Relaxed structures: GaAl2PAs2

In GaAl2PAs2, every Ga atom was replaced by B or In. Each began in the structure of GaAl2PAs2, and the atoms and the lattice relaxed within its symmetry.

GaAl2PAs2 (I-4m2), relaxed in PBEsol (VASP):
{"group": "I-4m2", "cell": {"a": 3.967, "c": 16.774}, "sites": [["Al", "4e", 0, 0, 0.3296], ["As", "4f", 0, 0.5, 0.5851], ["Ga", "2a", 0, 0, 0], ["P", "2c", 0, 0.5, 0.25]]}

GaAl2PAs2 (I-4m2), relaxed in LDA (GPAW):
{"group": "I-4m2", "cell": {"a": 3.941, "c": 16.661}, "sites": [["Al", "4e", 0, 0, 0.3296], ["As", "4f", 0, 0.5, 0.5854], ["Ga", "2a", 0, 0, 0], ["P", "2c", 0, 0.5, 0.25]]}

GaAl2PAs2 (I-4m2), relaxed in r2SCAN+D3(BJ) (GPAW):
{"group": "I-4m2", "cell": {"a": 3.956, "c": 16.733}, "sites": [["Al", "4e", 0, 0, 0.3297], ["As", "4f", 0, 0.5, 0.5854], ["Ga", "2a", 0, 0, 0], ["P", "2c", 0, 0.5, 0.25]]}

BAl2PAs2 (I-4m2), relaxed in LDA (GPAW):
{"group": "I-4m2", "cell": {"a": 3.689, "c": 16.269}, "sites": [["Al", "4e", 0, 0, 0.3367], ["As", "4f", 0, 0.5, 0.569], ["B", "2a", 0, 0, 0], ["P", "2c", 0, 0.5, 0.25]]}

BAl2PAs2 (I-4m2), relaxed in r2SCAN+D3(BJ) (GPAW):
{"group": "I-4m2", "cell": {"a": 3.713, "c": 16.327}, "sites": [["Al", "4e", 0, 0, 0.3365], ["As", "4f", 0, 0.5, 0.5698], ["B", "2a", 0, 0, 0], ["P", "2c", 0, 0.5, 0.25]]}

InAl2PAs2 (I-4m2), relaxed in LDA (GPAW):
{"group": "I-4m2", "cell": {"a": 4.026, "c": 17.053}, "sites": [["Al", "4e", 0, 0, 0.326], ["As", "4f", 0, 0.5, 0.5938], ["In", "2a", 0, 0, 0], ["P", "2c", 0, 0.5, 0.25]]}

InAl2PAs2 (I-4m2), relaxed in r2SCAN+D3(BJ) (GPAW):
{"group": "I-4m2", "cell": {"a": 4.044, "c": 17.186}, "sites": [["Al", "4e", 0, 0, 0.3258], ["As", "4f", 0, 0.5, 0.5943], ["In", "2a", 0, 0, 0], ["P", "2c", 0, 0.5, 0.25]]}

InAl2PAs2 (I-4m2), held on the lattice of GaAl2PAs2, relaxed in PBEsol (VASP):
{"group": "I-4m2", "cell": {"a": 3.967, "c": 16.774}, "sites": [["Al", "4e", 0, 0, 0.3253], ["As", "4f", 0, 0.5, 0.5946], ["In", "2a", 0, 0, 0], ["P", "2c", 0, 0.5, 0.25]]}

InAl2PAs2 (I-4m2), held on the lattice of GaAl2PAs2, relaxed in LDA (GPAW):
{"group": "I-4m2", "cell": {"a": 3.941, "c": 16.662}, "sites": [["Al", "4e", 0, 0, 0.3257], ["As", "4f", 0, 0.5, 0.5941], ["In", "2a", 0, 0, 0], ["P", "2c", 0, 0.5, 0.25]]}

InAl2PAs2 (I-4m2), held on the lattice of GaAl2PAs2, relaxed in r2SCAN+D3(BJ) (GPAW):
{"group": "I-4m2", "cell": {"a": 3.956, "c": 16.733}, "sites": [["Al", "4e", 0, 0, 0.3255], ["As", "4f", 0, 0.5, 0.5947], ["In", "2a", 0, 0, 0], ["P", "2c", 0, 0.5, 0.25]]}
